Relaxed structures: LaYPd2

In LaYPd2, every Pd atom was replaced by Cu, Ag or Pt. Each began in the structure of LaYPd2, and the atoms and the lattice relaxed within its symmetry.

LaYPd2 (Amm2), relaxed in PBEsol (our DFT code):
{"group": "Amm2", "cell": {"a": 4.581, "b": 3.78, "c": 10.642}, "sites": [["La", "2a", 0, 0, 0.9999], ["Pd", "2a", 0, 0, 0.7258], ["Pd", "2b", 0.5, 0, 0.5547], ["Y", "2b", 0.5, 0, 0.2732]]}

LaYPd2 (Amm2), relaxed in GAM (VASP) (doubtful: it relaxed to a cell whose proportions differ from the given one's by over 8%):
{"group": "Amm2", "cell": {"a": 4.915, "b": 3.716, "c": 11.104}, "sites": [["La", "2a", 0, 0, 0.9985], ["Pd", "2a", 0, 0, 0.7261], ["Pd", "2b", 0.5, 0, 0.5553], ["Y", "2b", 0.5, 0, 0.2738]]}

LaYPd2 (Amm2), relaxed in r2SCAN+SOC (our DFT code):
{"group": "Amm2", "cell": {"a": 4.638, "b": 3.839, "c": 10.753}, "sites": [["La", "2a", 0, 0, 0.0004], ["Pd", "2a", 0, 0, 0.7263], ["Pd", "2b", 0.5, 0, 0.5547], ["Y", "2b", 0.5, 0, 0.2723]]}

LaYCu2 (Amm2), relaxed in PBEsol (our DFT code):
{"group": "Amm2", "cell": {"a": 4.455, "b": 3.82, "c": 10.461}, "sites": [["Cu", "2a", 0, 0, 0.7073], ["Cu", "2b", 0.5, 0, 0.5748], ["La", "2a", 0, 0, 0.9945], ["Y", "2b", 0.5, 0, 0.2771]]}

LaYCu2 (Amm2), relaxed in r2SCAN+SOC (our DFT code):
{"group": "Amm2", "cell": {"a": 4.552, "b": 3.885, "c": 10.525}, "sites": [["Cu", "2a", 0, 0, 0.7081], ["Cu", "2b", 0.5, 0, 0.5741], ["La", "2a", 0, 0, 0.9964], ["Y", "2b", 0.5, 0, 0.2751]]}

LaYAg2 (Amm2), relaxed in PBEsol (our DFT code):
{"group": "Amm2", "cell": {"a": 4.817, "b": 3.814, "c": 11.118}, "sites": [["Ag", "2a", 0, 0, 0.7173], ["Ag", "2b", 0.5, 0, 0.5636], ["La", "2a", 0, 0, 0.9947], ["Y", "2b", 0.5, 0, 0.2782]]}

LaYAg2 (Amm2), relaxed in GAM (VASP) (doubtful: it relaxed to a cell whose proportions differ from the given one's by over 8%):
{"group": "Amm2", "cell": {"a": 5.107, "b": 3.712, "c": 12.011}, "sites": [["Ag", "2a", 0, 0, 0.7133], ["Ag", "2b", 0.5, 0, 0.5681], ["La", "2a", 0, 0, 0.9842], ["Y", "2b", 0.5, 0, 0.2882]]}

LaYAg2 (Amm2), relaxed in r2SCAN+SOC (our DFT code):
{"group": "Amm2", "cell": {"a": 4.876, "b": 3.907, "c": 11.21}, "sites": [["Ag", "2a", 0, 0, 0.7185], ["Ag", "2b", 0.5, 0, 0.5623], ["La", "2a", 0, 0, 0.9966], ["Y", "2b", 0.5, 0, 0.2762]]}

LaYPt2 (Amm2), relaxed in GAM (VASP):
{"group": "Amm2", "cell": {"a": 4.76, "b": 3.803, "c": 11.008}, "sites": [["La", "2a", 0, 0, 0.0021], ["Pt", "2a", 0, 0, 0.7309], ["Pt", "2b", 0.5, 0, 0.5497], ["Y", "2b", 0.5, 0, 0.271]]}

LaYCu2 (Amm2), held on the lattice of LaYPd2, relaxed in r2SCAN (our DFT code):
{"group": "Amm2", "cell": {"a": 4.64, "b": 3.839, "c": 10.753}, "sites": [["Cu", "2a", 0, 0, 0.7092], ["Cu", "2b", 0.5, 0, 0.5728], ["La", "2a", 0, 0, 0.9989], ["Y", "2b", 0.5, 0, 0.2728]]}

LaYCu2 (Amm2), held on the lattice of LaYPd2, relaxed in PBEsol (our DFT code):
{"group": "Amm2", "cell": {"a": 4.581, "b": 3.781, "c": 10.642}, "sites": [["Cu", "2a", 0, 0, 0.7083], ["Cu", "2b", 0.5, 0, 0.5736], ["La", "2a", 0, 0, 0.997], ["Y", "2b", 0.5, 0, 0.2748]]}

LaYCu2 (Amm2), held on the lattice of LaYPd2, relaxed in r2SCAN+SOC (our DFT code):
{"group": "Amm2", "cell": {"a": 4.639, "b": 3.839, "c": 10.754}, "sites": [["Cu", "2a", 0, 0, 0.7092], ["Cu", "2b", 0.5, 0, 0.5728], ["La", "2a", 0, 0, 0.9989], ["Y", "2b", 0.5, 0, 0.2728]]}
